Pd3AgCoIn (P3m1)

This crystal was built from Ni3AgCuIn (P3m1; itself made from Ni2In by substitution) by replacing Ni by Pd, then replacing Cu by Co.

GPAW relaxed the cell in PBEsol, with GPAW's PBE PAW data sets, plane waves to 650 eV, Gaussian smearing of 0.1 eV. A copy was also relaxed with the machine-learned potential MACE-MPA-0 and PBE (Quantum ESPRESSO).

Computing times, on virtual CPUs of a shared server
Method | k-points | One run
PBEsol (GPAW) | 10×10×7 | 3 min on 8 CPUs
PBE (Quantum ESPRESSO) | 10×10×7 | not given
SCAN (VASP) | 10×10×7 | not given
MACE-MPA-0 | n/a | under 1 s on 1 CPU
One run is the wall time to compute the 6-atom cell from scratch, at fixed geometry with those k-points, plus any analysis of its bands, orbitals and charges, which differs between methods.

A machine-learned potential finds that this structure, once disturbed, distorts and gains at least 23 meV per atom. The density of states is a broadened average over interpolated bands, and can be 20% or more from the value at the Fermi level itself. The spins were started parallel, and another order may lie lower.

{"space_group": "P3m1 (No. 156)", "abc_angstrom": [4.404, 4.404, 5.441], "angles": [90, 90, 120], "sites": [["Pd", "1a", 0, 0, 0.511], ["Pd", "1c", 0.6667, 0.3333, 0.8405], ["Pd", "1b", 0.3333, 0.6667, 0.1452], ["Co", "1a", 0, 0, 0.018], ["Ag", "1c", 0.6667, 0.3333, 0.3269], ["In", "1b", 0.3333, 0.6667, 0.6584]]}

Method | Formation energy (eV/atom) | Spin moment per atom (μB) | Volume per atom (Å³) | Density of states at E_F (states/eV per atom)
PBEsol | −0.107 | 0.34 | 15.23 | 1.18
MACE-MPA-0 | −0.113 | n/a | 16.14 | n/a
PBE | −0.112 | 0.36 | 16.05 | 1.02

It has no band gap in PBEsol, and the states at the Fermi level are mainly Co d and Pd d.

At 0 K, MACE-MPA-0 finds almost no stiffness against one strain.